Monoclinic Mo2V2Se3Te5 from first principles

The starting structure is that of MoTe2 (P2_1/m), with 3/8 of the Te replaced by Se and 1/2 of the Mo replaced by V in one ordered arrangement.

Method
The geometry is from PBE+D3(BJ) (VASP, 500 eV cutoff) under symmetry constraints.

Computing times, on virtual CPUs of a shared server
Method | k-points | One run
PBE+D3(BJ) (VASP) | 5×9×3 | 6.1 min on 2 CPUs
One run is the wall time to compute the 12-atom cell from scratch, at fixed geometry with those k-points, plus any analysis of its bands, orbitals and charges, which differs between methods.

The density of states is a broadened average over interpolated bands, and can be 20% or more from the value at the Fermi level itself.

Structure
Monoclinic, Pm (No. 6), with a = 6.174 Å, b = 3.354 Å, c = 12.644 Å, β = 90.8°
V 1b (0.329, 1/2, 0.5018), 1a (0.152, 0, 0.9902)
Se 1b (0.600, 1/2, 0.6470), 1a (0.111, 0, 0.6039), 1b (0.954, 1/2, 0.4057)
Mo 1a (0.719, 0, 0.5117), 1b (0.796, 1/2, 0.0055)
Te 1a (0.438, 0, 0.3478), 1a (0.537, 0, 0.8833), 1b (0.403, 1/2, 0.1050), 1b (0.051, 1/2, 0.8345), 1a (0.909, 0, 0.1636)

Properties
Method | Formation energy (eV/atom) | Volume per atom (Å³) | Density of states within 0.4 eV of E_F (states/eV per atom)
PBE+D3(BJ) | −0.383 | 21.82 | 0.49

It has no band gap in PBE+D3(BJ), and the states at the Fermi level are mainly V d and Mo d.